Computed properties of Fe2Mn5CoAl4 (I4mm)

This crystal was built from FeCo3Al2 (P4/mmm) by replacing 83.3% of the Co by Mn in an ordered pattern.

Method
Our DFT code relaxed the cell in r2SCAN, with our DFT code's soft PAW datasets, plane waves to 500 eV, Gaussian smearing of 0.1 eV. That geometry also served for BLYP (VASP). A copy was also relaxed with the machine-learned potential MACE-MPA-0.

Computing times, on virtual CPUs of a shared AMD EPYC server
Method | k-points | One run
r2SCAN (our DFT code) | 8×8×8 | 2.8 min on 2 CPUs
BLYP (VASP) | 8×8×8 | not given
r2SCAN+rVV10 (our DFT code) | 8×8×8 | 82 s on 2 CPUs
MACE-MPA-0 | n/a | under 1 s on 1 CPU
PBEsol+DMFT (w2dynamics) | 8×8×8 | not given
One run is the wall time to compute the 12-atom cell from scratch, at fixed geometry with those k-points, plus any analysis of its bands, orbitals and charges, which differs between methods. DMFT's k-points and times are for primitive cells, which can have fewer atoms, and one run covers its bands and all the iterations of its loop.

r2SCAN tends to overstate a metal's moments. The formation energy's elemental references include antiferromagnetic fcc Mn. Bulk Fe2Mn5CoAl4 was computed with parallel spins. At its relaxed geometry under PBEsol, the lower of two antiparallel starts ends within 15 meV per magnetic atom, so the true order is left open. That test may not hold for r2SCAN, which finds much larger moments.

Properties
Property | r2SCAN | MACE-MPA-0 | BLYP
Formation energy (eV/atom) | −0.213 | −0.206 | n/a
Spin moment per atom (μB) | 1.89 | n/a | 1.52
Volume per atom (Å³) | 13.17 | 12.22 | n/a
Bulk modulus (GPa) | n/a | 133 | n/a

It has no band gap in r2SCAN. Dynamical mean-field theory (PBEsol+DMFT in w2dynamics; U = 7.3 eV and J = 0.88 eV on Co d; U = 6.6 eV and J = 0.82 eV on Fe d; U = 6 eV and J = 0.76 eV on Mn d) describes the paramagnet at 600 K. Such results depend on U and J. The paramagnet is a bad metal, in which d electrons of Fe and Mn scatter too strongly to form quasiparticles, so it has no mass enhancement. It has unscreened d moments of up to 2.8 μB.

Stability
At 0 K, r2SCAN finds no imaginary vibration at the zone centre. Its r2SCAN energy of mixing from FeCo3Al2 and FeMn3Al2 in the P4/mmm structure is +25 meV/atom.

Structure
data_Fe2Mn5CoAl4
_symmetry_space_group_name_H-M 'I4mm'
_symmetry_Int_Tables_number 107
_cell_length_a 4.204
_cell_length_b 4.204
_cell_length_c 17.882
_cell_angle_alpha 90
_cell_angle_beta 90
_cell_angle_gamma 90
loop_
_atom_site_label
_atom_site_fract_x
_atom_site_fract_y
_atom_site_fract_z
Al1 0 0.5 0.1586
Al2 0 0.5 0.3362
Fe1 0 0.5 0.0054
Mn1 0 0 0.2487
Mn2 0 0 0.7475
Mn3 0 0 0.0809
Co1 0 0 0.5756
Mn4 0 0 0.4229
Mn5 0 0 0.924